Relaxed structures: TiMo

Films of TiMo with (010) faces were cut to different thicknesses. Each has the bulk's composition, and bare surfaces. Indices refer to the conventional cell of the ordered crystal (Cmmm). On the cubic axes of the simpler crystal in which Ti and Mo aren't told apart, (010) is of the type {110}. The in-plane lattice was held at the bulk's, and all atoms relaxed.

The (010) surface of TiMo (Cmmm), 4.6 Å film, relaxed in r2SCAN (VASP):
4
Lattice="4.2741 0 0 0 3.1796 0 0 0 15.3128" pbc="T T F"
Ti 0 1.59 6.539
Mo 2.137 0 6.622
Mo 2.137 1.59 8.691
Ti 0 0 8.774

The (010) surface of TiMo (Cmmm), 4.6 Å film, relaxed in PBEsol (VASP):
4
Lattice="4.2559 0 0 0 3.1347 0 0 0 15.3128" pbc="T T F"
Mo 2.128 0 6.626
Ti 0 1.567 6.552
Mo 2.128 1.567 8.687
Ti 0 0 8.761

The (010) surface of TiMo (Cmmm), 4.6 Å film, relaxed in LDA (CP2K):
4
Lattice="4.1803 0 0 0 3.1048 0 0 0 15.3128" pbc="T T F"
Mo 2.09 0 6.605
Ti 0 1.552 6.551
Mo 2.09 1.552 8.708
Ti 0 0 8.762

The (010) surface of TiMo (Cmmm), 6.9 Å film, relaxed in r2SCAN (VASP):
6
Lattice="4.2741 0 0 0 3.1796 0 0 0 17.6257" pbc="T T F"
Ti 0 1.59 6.48
Mo 2.137 0 6.628
Ti 0 0 8.813
Mo 2.137 1.59 8.813
Mo 2.137 0 10.998
Ti 0 1.59 11.145

The (010) surface of TiMo (Cmmm), 6.9 Å film, relaxed in LDA (CP2K):
6
Lattice="4.1803 0 0 0 3.1048 0 0 0 17.6257" pbc="T T F"
Ti 0 1.552 6.502
Mo 2.09 0 6.628
Ti 0 0 8.813
Mo 2.09 1.552 8.813
Mo 2.09 0 10.998
Ti 0 1.552 11.124

The (010) surface of TiMo (Cmmm), 9.3 Å film, relaxed in r2SCAN (VASP):
8
Lattice="4.2741 0 0 0 3.1796 0 0 0 19.9385" pbc="T T F"
Ti 0 1.59 6.484
Mo 2.137 0 6.667
Ti 0 0 8.772
Mo 2.137 1.59 8.85
Mo 2.137 0 11.089
Ti 0 1.59 11.167
Mo 2.137 1.59 13.272
Ti 0 0 13.455

The (010) surface of TiMo (Cmmm), 9.3 Å film, relaxed in PBEsol (VASP):
8
Lattice="4.2559 0 0 0 3.1347 0 0 0 19.9385" pbc="T T F"
Ti 0 1.567 6.525
Mo 2.128 0 6.692
Ti 0 0 8.784
Mo 2.128 1.567 8.859
Mo 2.128 0 11.079
Ti 0 1.567 11.154
Mo 2.128 1.567 13.247
Ti 0 0 13.414

The (010) surface of TiMo (Cmmm), 9.3 Å film, relaxed in LDA (CP2K):
8
Lattice="4.1803 0 0 0 3.1048 0 0 0 19.9385" pbc="T T F"
Ti 0 1.552 6.517
Mo 2.09 0 6.665
Ti 0 0 8.785
Mo 2.09 1.552 8.857
Mo 2.09 0 11.082
Ti 0 1.552 11.154
Mo 2.09 1.552 13.273
Ti 0 0 13.421

The (010) surface of TiMo (Cmmm), 11.6 Å film, relaxed in r2SCAN (VASP):
10
Lattice="4.2741 0 0 0 3.1796 0 0 0 22.2513" pbc="T T F"
Ti 0 1.59 6.451
Mo 2.137 0 6.658
Ti 0 0 8.752
Mo 2.137 1.59 8.848
Mo 2.137 0 11.126
Ti 0 1.59 11.126
Mo 2.137 1.59 13.403
Ti 0 0 13.499
Mo 2.137 0 15.593
Ti 0 1.59 15.801

The (010) surface of TiMo (Cmmm), 11.6 Å film, relaxed in LDA (CP2K):
10
Lattice="4.1803 0 0 0 3.1048 0 0 0 22.2513" pbc="T T F"
Ti 0 1.552 6.516
Mo 2.09 0 6.657
Ti 0 0 8.783
Mo 2.09 1.552 8.861
Mo 2.09 0 11.126
Ti 0 1.552 11.126
Mo 2.09 1.552 13.39
Ti 0 0 13.469
Mo 2.09 0 15.595
Ti 0 1.552 15.736
